Trigonal ZnTlAlO4 from first principles

The starting structure is that of InGaZnO4 (R3m), with In replaced by Tl and Ga replaced by Al.

Structure relaxed by PBE in a DFT program. Also run on that structure: the hybrid PBE0. Relaxed separately: the machine-learned potential SevenNet-l3i5+D3(BJ) and r2SCAN.

Computing times, on virtual CPUs of a shared Intel Xeon (Granite Rapids) server
Method | k-points | One run
PBE | 8×8×8 | 41 s on 1 CPU
r2SCAN | 8×8×8 | 36 s on 1 CPU
PBE0 | 5×5×5 | 2.4 min on 1 CPU
SevenNet-l3i5+D3(BJ) | n/a | under 1 s on 1 CPU
One run is the wall time to compute the 7-atom cell from scratch, at fixed geometry with those k-points, plus any analysis of its bands, orbitals and charges, which differs between methods.

Spin-orbit coupling is left out of the properties listed below, though the crystal holds Tl.

data_ZnTlAlO4
_symmetry_space_group_name_H-M 'R3m'
_symmetry_Int_Tables_number 160
_cell_length_a 3.359
_cell_length_b 3.359
_cell_length_c 26.22
_cell_angle_alpha 90
_cell_angle_beta 90
_cell_angle_gamma 120
loop_
_atom_site_label
_atom_site_fract_x
_atom_site_fract_y
_atom_site_fract_z
O1 0 0 0.7082
O2 0 0 0.2831
O3 0 0 0.8775
O4 0 0 0.1394
Al1 0 0 0.2114
Zn1 0 0 0.7843
Tl1 0 0 0.9961

Al has 5 O at 1.88 to 1.94 Å; Tl has 6 O at 2.28 to 2.29 Å; Zn has 5 O at 2.00 to 2.44 Å.

Property | PBE | PBE0 | SevenNet-l3i5+D3(BJ) | r2SCAN
Band gap (eV) | 0.86 | 2.95 | n/a | 1.35
Formation energy (eV/atom) | −1.643 | n/a | −1.729 | −1.873
Volume per atom (Å³) | 12.20 | n/a | 12.03 | 11.75
Bulk modulus (GPa) | 148 | n/a | 151 | n/a
Harmonic-mean electron mass (m_e) | 0.205 | n/a | n/a | 0.255
Shear modulus (GPa) | 50 | n/a | 44 | n/a

In PBE the gap is nearly direct; the valence edge is mainly O p; the conduction edge is mainly Tl s, O s and O p.

At 0 K, PBE finds no imaginary vibration at the zone centre.